Relaxed structures: CeFeSi

Films of CeFeSi with (100) faces were cut to different thicknesses. Each has the bulk's composition, and bare surfaces. Indices refer to the conventional cell of the ordered crystal (P4/nmm). The in-plane lattice was held at the bulk's, and all atoms relaxed.

CeFeSi (P4/nmm), spin-polarized, relaxed in PBE (VASP):
{"group": "P4/nmm", "origin": 2, "cell": {"a": 4.044, "c": 6.688}, "sites": [["Ce", "2c", 0.25, 0.25, 0.3109], ["Fe", "2a", 0.25, 0.75, 0], ["Si", "2c", 0.25, 0.25, 0.8231]]}

The (100) surface of CeFeSi (P4/nmm), 4.0 Å film, spin-polarized, relaxed in PBE (VASP):
6
Lattice="4.0442 0 0 0 6.6854 0 0 0 15.0227" pbc="T T F"
Si 0 5.316 6.411
Ce 0 1.812 6.569
Fe 2.022 6.273 6.831
Fe 0 0.412 8.192
Ce 2.022 4.873 8.454
Si 2.022 1.369 8.612

The (100) surface of CeFeSi (P4/nmm), 6.1 Å film, spin-polarized, relaxed in PBE (VASP):
9
Lattice="4.0442 0 0 0 6.6854 0 0 0 17.0454" pbc="T T F"
Ce 0 1.745 6.309
Si 0 5.543 6.476
Fe 2.022 6.684 6.727
Fe 0 0.214 8.523
Si 2.022 1.456 8.523
Ce 2.022 4.705 8.523
Fe 2.022 6.684 10.318
Si 0 5.543 10.57
Ce 0 1.745 10.736
